Crystal record: SnPb4S2Se3 (Imm2)

SnPb4S2Se3 was modelled from Pb5S2Se3 (Immm; itself made from PbSe by substitution) by replacing 20% of the Pb by Sn in an ordered pattern.

Method
We optimised the atoms and lattice with plane-wave r2SCAN, keeping the symmetry. For comparison we relaxed it with the hybrid HSE06, PBEsol and the machine-learned potential PET-OMat-S.

Computing times, on virtual CPUs of a shared Intel Xeon server
Method | k-points | One run
r2SCAN | 6×6×6 | 4 min on 2 CPUs
PBEsol | 6×6×6 | 4.2 min on 1 CPU
HSE06 | 4×4×4 | 2.8 min on 4 CPUs
PET-OMat-S | n/a | under 1 s on 1 CPU
One run is the wall time to compute the 10-atom cell from scratch, at fixed geometry with those k-points, plus any analysis of its bands, orbitals and charges, which differs between methods. Semilocal runs correct the energies, forces and stresses of HSE06 for a coarse k-mesh, and a single run's time leaves them out.

Spin-orbit coupling is left out of the properties listed below, though the crystal holds Pb. The formation energy's elemental references include the S8 molecule. The HSE06 k-mesh is coarse, which can put its gap about 0.1 eV off.

Structure
Orthorhombic, Imm2 (No. 44), with a = 4.282 Å, b = 6.081 Å, c = 21.467 Å
S 2b (1/2, 0, 0.2009), 2b (0, 1/2, 0.2973)
Se 2b (0, 1/2, 0.1061), 2b (0, 1/2, 0.4997), 2b (1/2, 0, 0.3994)
Sn 2a (0, 0, 0.7035)
Pb 2a (0, 0, 0.1026), 2a (0, 0, 0.5006), 2a (0, 0, 0.8949), 2a (0, 0, 0.2950)

Sn has 4 S at 2.94 to 3.04 and 2 Se at 2.99 Å.

Stability
The polar vibrations of monochalcogenides of Ge, Sn or Pb are sensitive to the pseudopotential, the basis and, with a narrow gap or none, the k-mesh. Under one functional, two programs can differ on them by tens of cm⁻¹, and even on whether the cell is stable, so a difference between methods needn't come from the functional. At 0 K, r2SCAN finds it unstable, with imaginary vibration at the zone centre (down to 123i cm⁻¹).

Properties
Property | Method and value
Band gap (eV) | r2SCAN gives 0.39, HSE06 gives 0.54, PBEsol gives 0.00
Formation energy (eV/atom) | r2SCAN gives −0.620, HSE06 gives −0.539, PBEsol gives −0.521, PET-OMat-S gives −0.526
Volume per atom (Å³) | r2SCAN gives 27.95, HSE06 gives 27.88, PBEsol gives 26.92, PET-OMat-S gives 28.44

In r2SCAN the valence edge is mainly Se p and S p; the conduction edge is mainly Pb p.